Relaxed structures: SiGe

Films of SiGe with (110) faces were cut to different thicknesses. Hydrogen caps every broken bond. The in-plane lattice was held at the bulk's, and all atoms relaxed.

The (110) surface of SiGe (F-43m), 4.0 Å film, hydrogen-capped, relaxed in PBE (VASP):
8
Lattice="5.5969 0 0 0 3.9576 0 0 0 17.526" pbc="T T F"
H 0.521 0 6.539
H 3.638 1.979 6.577
Ge 1.413 0 7.806
Si 2.772 1.979 7.803
Si 5.57 0 9.723
Ge 4.211 1.979 9.72
H 0.839 0 10.949
H 3.319 1.979 10.987

The (110) surface of SiGe (F-43m), 7.9 Å film, hydrogen-capped, relaxed in PBE (VASP):
12
Lattice="5.5969 0 0 0 3.9576 0 0 0 21.4832" pbc="T T F"
H 0.518 0 6.542
H 3.642 1.979 6.578
Ge 1.413 0 7.81
Si 2.777 1.979 7.807
Si 5.591 0 9.757
Ge 4.195 1.979 9.757
Ge 1.397 0 11.726
Si 2.793 1.979 11.726
Si 5.576 0 13.676
Ge 4.212 1.979 13.673
H 0.844 0 14.905
H 3.317 1.979 14.941

The (110) surface of SiGe (F-43m), 11.9 Å film, hydrogen-capped, relaxed in PBE (VASP):
16
Lattice="5.5969 0 0 0 3.9576 0 0 0 25.4403" pbc="T T F"
H 0.518 0 6.542
H 3.642 1.979 6.578
Ge 1.414 0 7.81
Si 2.778 1.979 7.807
Si 5.592 0 9.758
Ge 4.197 1.979 9.758
Ge 1.397 0 11.733
Si 2.797 1.979 11.731
Si 5.595 0 13.709
Ge 4.196 1.979 13.708
Ge 1.398 0 15.682
Si 2.794 1.979 15.682
Si 5.576 0 17.633
Ge 4.212 1.979 17.631
H 0.844 0 18.863
H 3.317 1.979 18.899

The (110) surface of SiGe (F-43m), 15.8 Å film, hydrogen-capped, relaxed in PBE (VASP):
20
Lattice="5.5969 0 0 0 3.9576 0 0 0 29.3974" pbc="T T F"
H 0.519 0 6.539
H 3.644 1.979 6.577
Ge 1.414 0 7.807
Si 2.778 1.979 7.806
Si 5.592 0 9.756
Ge 4.197 1.979 9.758
Ge 1.397 0 11.731
Si 2.797 1.979 11.732
Si 5.595 0 13.709
Ge 4.196 1.979 13.711
Ge 1.398 0 15.687
Si 2.797 1.979 15.688
Si 5.596 0 17.665
Ge 4.196 1.979 17.666
Ge 1.398 0 19.64
Si 2.794 1.979 19.641
Si 5.577 0 21.591
Ge 4.213 1.979 21.59
H 0.845 0 22.82
H 3.318 1.979 22.858
